Relaxed structures: TaTe4

Films of TaTe4 with (100) faces were cut to different thicknesses. Each has the bulk's composition, and bare surfaces. The in-plane lattice was held at the bulk's, and all atoms relaxed.

The (100) surface of TaTe4 (P4/mcc), 6.6 Å film, relaxed in PBE (VASP):
10
Lattice="6.6365 0 0 0 6.9248 0 0 0 17.2556" pbc="T T F"
Te 5.953 0.035 6.449
Te 0.683 3.498 6.449
Te 2.113 0.035 7.558
Te 4.524 3.498 7.558
Ta 0 1.767 8.628
Ta 0 5.229 8.628
Te 4.524 0.035 9.698
Te 2.113 3.498 9.698
Te 0.683 0.035 10.806
Te 5.953 3.498 10.806

The (100) surface of TaTe4 (P4/mcc), 13.2 Å film, relaxed in PBE (VASP):
20
Lattice="6.6365 0 0 0 6.9248 0 0 0 23.8687" pbc="T T F"
Te 6.006 0.035 6.489
Te 0.63 3.498 6.489
Te 2.131 0.035 7.65
Te 4.506 3.498 7.65
Ta 0 1.767 8.686
Ta 0 5.229 8.686
Te 4.477 0.035 9.631
Te 2.16 3.498 9.631
Te 0.974 0.035 10.812
Te 5.663 3.498 10.812
Te 5.663 0.035 13.057
Te 0.974 3.498 13.057
Te 2.16 0.035 14.237
Te 4.477 3.498 14.237
Ta 0 1.767 15.183
Ta 0 5.229 15.183
Te 4.506 0.035 16.219
Te 2.131 3.498 16.219
Te 0.63 0.035 17.379
Te 6.006 3.498 17.379

The (100) surface of TaTe4 (P4/mcc), 19.8 Å film, relaxed in PBE (VASP):
30
Lattice="6.6365 0 0 0 6.9248 0 0 0 30.4817" pbc="T T F"
Te 6.017 0.035 6.498
Te 0.62 3.498 6.498
Te 2.108 0.035 7.637
Te 4.529 3.498 7.637
Ta 0 1.767 8.697
Ta 0 5.229 8.697
Te 4.485 0.035 9.624
Te 2.152 3.498 9.624
Te 1.019 0.035 10.794
Te 5.618 3.498 10.794
Te 5.737 0.035 13.078
Te 0.899 3.498 13.078
Te 2.126 0.035 14.321
Te 4.51 3.498 14.321
Ta 0 1.767 15.241
Ta 0 5.229 15.241
Te 4.51 0.035 16.161
Te 2.126 3.498 16.161
Te 0.899 0.035 17.403
Te 5.737 3.498 17.403
Te 5.618 0.035 19.687
Te 1.019 3.498 19.687
Te 2.152 0.035 20.858
Te 4.485 3.498 20.858
Ta 0 1.767 21.785
Ta 0 5.229 21.785
Te 4.529 0.035 22.844
Te 2.108 3.498 22.844
Te 0.62 0.035 23.983
Te 6.017 3.498 23.983
